Crystal record: Fe5Pt3 (I-4m2)

Fe5Pt3 was derived from Co5Pt3 (I-4m2) by replacing Co by Fe.

We optimised the atoms and lattice with plane-wave r2SCAN in VASP, keeping the symmetry. We then ran optPBE-vdW (VASP) on the result. For comparison we relaxed it with PBEsol (VASP) and the machine-learned potential MACE-MPA-0.

Computing times, on virtual CPUs of a shared Intel Xeon server
Method | k-points | One run
r2SCAN (VASP) | 10×10×10 | not given
PBEsol (VASP) | 10×10×10 | not given
optPBE-vdW (VASP) | 10×10×10 | not given
MACE-MPA-0 | n/a | under 1 s on 1 CPU
PBEsol+DMFT (w2dynamics) | 10×10×10 | 27 min on 8 CPUs
One run is the wall time to compute the 8-atom cell from scratch, at fixed geometry with those k-points, plus any analysis of its bands, orbitals and charges, which differs between methods. DMFT's k-points and times are for primitive cells, which can have fewer atoms, and one run covers its bands and all the iterations of its loop.

r2SCAN tends to overstate a metal's moments. optPBE-vdW is a nonlocal van der Waals functional whose exchange was fitted to molecular dimers. The density of states is a broadened average over interpolated bands, and can be 20% or more from the value at the Fermi level itself. Bulk Fe5Pt3 was computed with parallel spins. At its relaxed geometry under PBEsol, one antiparallel start ends about 140 meV per magnetic atom higher, and no other order was tried.

The crystal is tetragonal, I-4m2 (No. 119), with a = 3.806 Å, c = 14.918 Å. Its sites are Fe 2a (0, 0, 0), 4e (0, 0, 0.2482), 4f (1/2, 0, 0.1324); Pt 2b (0, 0, 1/2), 4f (0, 1/2, 0.1291).

Property | Method and value
Formation energy (eV/atom) | r2SCAN gives −0.232, PBEsol gives −0.106, MACE-MPA-0 gives −0.147
Spin moment per atom (μB) | r2SCAN gives 2.01, PBEsol gives 1.84, optPBE-vdW gives 1.87
Volume per atom (Å³) | r2SCAN gives 13.51, PBEsol gives 12.94, MACE-MPA-0 gives 13.63
Bulk modulus (GPa) | MACE-MPA-0 gives 185
Density of states at E_F (states/eV per atom) | r2SCAN gives 0.61, PBEsol gives 1.01, optPBE-vdW gives 0.95

It has no band gap in r2SCAN, and the states at the Fermi level are mainly Fe d. Dynamical mean-field theory (PBEsol+DMFT in w2dynamics; U = 6.6 eV and J = 0.82 eV on Fe d) describes the paramagnet at 600 K. Such results depend on U and J. The paramagnet is a bad metal, in which d electrons of Fe scatter too strongly to form quasiparticles, so it has no mass enhancement. It has unscreened d moments of up to 2.7 μB.

At 0 K, MACE-MPA-0 finds no imaginary vibration in a supercell of 32 atoms.